Crystal record: SrCaCo2O4 (P4/mmm)

SrCaCo2O4 was built from CaCuO2 (P4/mmm) by replacing Cu by Co, then making a 1 + 1 superlattice of Ca and Sr (001) planes.

How was it computed?
We optimised the atoms and lattice with plane-wave PBE in VASP, keeping the symmetry. For comparison we relaxed it with the machine-learned potential PET-OMat-S.

Computing times, on virtual CPUs of a shared server
Method | k-points | One run
PBE (VASP) | 10×10×6 | 2.2 min on 6 CPUs
revTPSS (VASP) | 10×10×6 | 31 min on 8 CPUs
PET-OMat-S | n/a | 1 s on 1 CPU
One run is the wall time to compute the 8-atom cell from scratch, at fixed geometry with those k-points, plus any analysis of its bands, orbitals and charges, which differs between methods.

The density of states is a broadened average over interpolated bands, and can be 20% or more from the value at the Fermi level itself. PBE often misses the gap of magnetic compounds like this one. The spins were started parallel, and another order may lie lower.

Where are the atoms?
data_SrCaCo2O4
_symmetry_space_group_name_H-M 'P4/mmm'
_symmetry_Int_Tables_number 123
_cell_length_a 3.83
_cell_length_b 3.83
_cell_length_c 6.832
_cell_angle_alpha 90
_cell_angle_beta 90
_cell_angle_gamma 90
loop_
_atom_site_label
_atom_site_fract_x
_atom_site_fract_y
_atom_site_fract_z
O1 0 0.5 0.2652
Sr1 0.5 0.5 0
Ca1 0.5 0.5 0.5
Co1 0 0 0.2678

What does the calculation predict?
Formation energy (eV/atom): PBE gives −1.840
Spin moment per atom (μB): PBE gives 0.51
Volume per atom (Å³): PBE gives 12.53, PET-OMat-S gives 13.12
Bulk modulus (GPa): PET-OMat-S gives 100
Density of states within 0.4 eV of E_F (states/eV per atom): PBE gives 0.67

It has no band gap in PBE, and the states at the Fermi level are mainly Co d.

What is known of its stability?
At 0 K, PET-OMat-S finds it unstable, with imaginary vibration in a supercell of 64 atoms (down to 151i cm⁻¹).